Relaxed structures: GaN

In GaN, a fraction x of the N atoms was replaced by P. Every composition used one cell of 16 atoms with 8 of these sites, and the atoms and the lattice relaxed.

Ga4PN3 (P63mc), relaxed in r2SCAN:
{"group": "P6_3mc", "cell": {"a": 6.705, "c": 5.47}, "sites": [["Ga", "2b", "1/3", "2/3", 0.0472], ["Ga", "6c", 0.1514, 0.3027, 0.483], ["N", "6c", 0.1609, 0.3217, 0.1234], ["P", "2b", "1/3", "2/3", 0.6263]]}

Ga4PN3 (P63mc), relaxed in PBEsol:
{"group": "P6_3mc", "cell": {"a": 6.699, "c": 5.466}, "sites": [["Ga", "2b", "1/3", "2/3", 0.4516], ["Ga", "6c", 0.1513, 0.3026, 0.0174], ["N", "6c", 0.161, 0.322, 0.3768], ["P", "2b", "1/3", "2/3", 0.8732]]}

Ga2PN (Pmc21), relaxed in r2SCAN:
{"group": "Pmc2_1", "cell": {"a": 3.511, "b": 6.09, "c": 5.757}, "sites": [["Ga", "2a", 0, 0.3633, 0.5324], ["Ga", "2b", 0.5, 0.2041, 0.9706], ["N", "2a", 0, 0.3481, 0.8759], ["P", "2b", 0.5, 0.1708, 0.3747]]}

Ga4P3N (P63mc), relaxed in r2SCAN:
{"group": "P6_3mc", "cell": {"a": 7.355, "c": 6.045}, "sites": [["Ga", "2b", "1/3", "2/3", 0.5476], ["Ga", "6c", 0.1844, 0.3687, 0.9862], ["N", "2b", "1/3", "2/3", 0.8757], ["P", "6c", 0.1712, 0.3424, 0.3752]]}

Ga4P3N (P63mc), relaxed in PBEsol:
{"group": "P6_3mc", "cell": {"a": 7.34, "c": 6.03}, "sites": [["Ga", "2b", "1/3", "2/3", 0.4519], ["Ga", "6c", 0.1845, 0.369, 0.0141], ["N", "2b", "1/3", "2/3", 0.124], ["P", "6c", 0.1712, 0.3423, 0.6248]]}
